Relaxed structures: AcH2

In AcH2, one H atom in 32 was replaced by N or F. All runs used one cell of 48 atoms, in which the atoms and the lattice relaxed.

AcH2 (Fm-3m), relaxed in r2SCAN:
{"group": "Fm-3m", "cell": {"a": 5.916}, "sites": [["Ac", "4a", 0, 0, 0], ["H", "8c", 0.25, 0.25, 0.25]]}

AcH2 (Fm-3m), relaxed in PBEsol:
{"group": "Fm-3m", "cell": {"a": 5.838}, "sites": [["Ac", "4a", 0, 0, 0], ["H", "8c", 0.25, 0.25, 0.25]]}

AcH2 (Fm-3m), relaxed in r2SCAN+D3(BJ)-ATM:
{"group": "Fm-3m", "cell": {"a": 5.867}, "sites": [["Ac", "4a", 0, 0, 0], ["H", "8c", 0.25, 0.25, 0.25]]}

N substituting for H in AcH2 (Fm-3m), 1 in 32, relaxed in r2SCAN:
{"group": "I-43m", "cell": {"a": 11.868}, "sites": [["Ac", "8c", 0.1201, 0.1201, 0.8799], ["Ac", "24g", 0.1222, 0.3741, 0.6259], ["H", "6b", 0, 0, 0.5], ["H", "8c", 0.2464, 0.2464, 0.2464], ["H", "12d", 0, 0.25, 0.5], ["H", "12e", 0, 0, 0.2558], ["H", "24g", 0.003, 0.2484, 0.2484], ["N", "2a", 0, 0, 0]]}

N substituting for H in AcH2 (Fm-3m), 1 in 32, relaxed in PBEsol:
{"group": "I-43m", "cell": {"a": 11.713}, "sites": [["Ac", "8c", 0.1204, 0.1204, 0.8796], ["Ac", "24g", 0.1229, 0.3742, 0.6258], ["H", "6b", 0, 0, 0.5], ["H", "8c", 0.2468, 0.2468, 0.2468], ["H", "12d", 0, 0.25, 0.5], ["H", "12e", 0, 0, 0.2558], ["H", "24g", 0.0025, 0.249, 0.249], ["N", "2a", 0, 0, 0]]}

N substituting for H in AcH2 (Fm-3m), 1 in 32, relaxed in r2SCAN+D3(BJ)-ATM:
{"group": "I-43m", "cell": {"a": 11.769}, "sites": [["Ac", "8c", 0.1207, 0.1207, 0.8793], ["Ac", "24g", 0.1222, 0.3742, 0.6258], ["H", "6b", 0, 0, 0.5], ["H", "8c", 0.2464, 0.2464, 0.2464], ["H", "12d", 0, 0.25, 0.5], ["H", "12e", 0, 0, 0.2558], ["H", "24g", 0.0031, 0.2484, 0.2484], ["N", "2a", 0, 0, 0]]}

F substituting for H in AcH2 (Fm-3m), 1 in 32, relaxed in r2SCAN:
{"group": "I-43m", "cell": {"a": 11.841}, "sites": [["Ac", "8c", 0.1271, 0.1271, 0.8729], ["Ac", "24g", 0.1244, 0.3751, 0.6249], ["F", "2a", 0, 0, 0], ["H", "6b", 0, 0, 0.5], ["H", "8c", 0.2493, 0.2493, 0.2493], ["H", "12d", 0, 0.25, 0.5], ["H", "12e", 0, 0, 0.2479], ["H", "24g", 0.0003, 0.2501, 0.7499]]}

F substituting for H in AcH2 (Fm-3m), 1 in 32, relaxed in PBEsol:
{"group": "I-43m", "cell": {"a": 11.686}, "sites": [["Ac", "8c", 0.1271, 0.1271, 0.8729], ["Ac", "24g", 0.1246, 0.3752, 0.6248], ["F", "2a", 0, 0, 0], ["H", "6b", 0, 0, 0.5], ["H", "8c", 0.2493, 0.2493, 0.2493], ["H", "12d", 0, 0.25, 0.5], ["H", "12e", 0, 0, 0.2484], ["H", "24g", 0.0003, 0.2503, 0.7497]]}

F substituting for H in AcH2 (Fm-3m), 1 in 32, relaxed in r2SCAN+D3(BJ)-ATM:
{"group": "I-43m", "cell": {"a": 11.744}, "sites": [["Ac", "8c", 0.1272, 0.1272, 0.8728], ["Ac", "24g", 0.1244, 0.3752, 0.6248], ["F", "2a", 0, 0, 0], ["H", "6b", 0, 0, 0.5], ["H", "8c", 0.2492, 0.2492, 0.2492], ["H", "12d", 0, 0.25, 0.5], ["H", "12e", 0, 0, 0.2479], ["H", "24g", 0.0002, 0.2501, 0.7499]]}
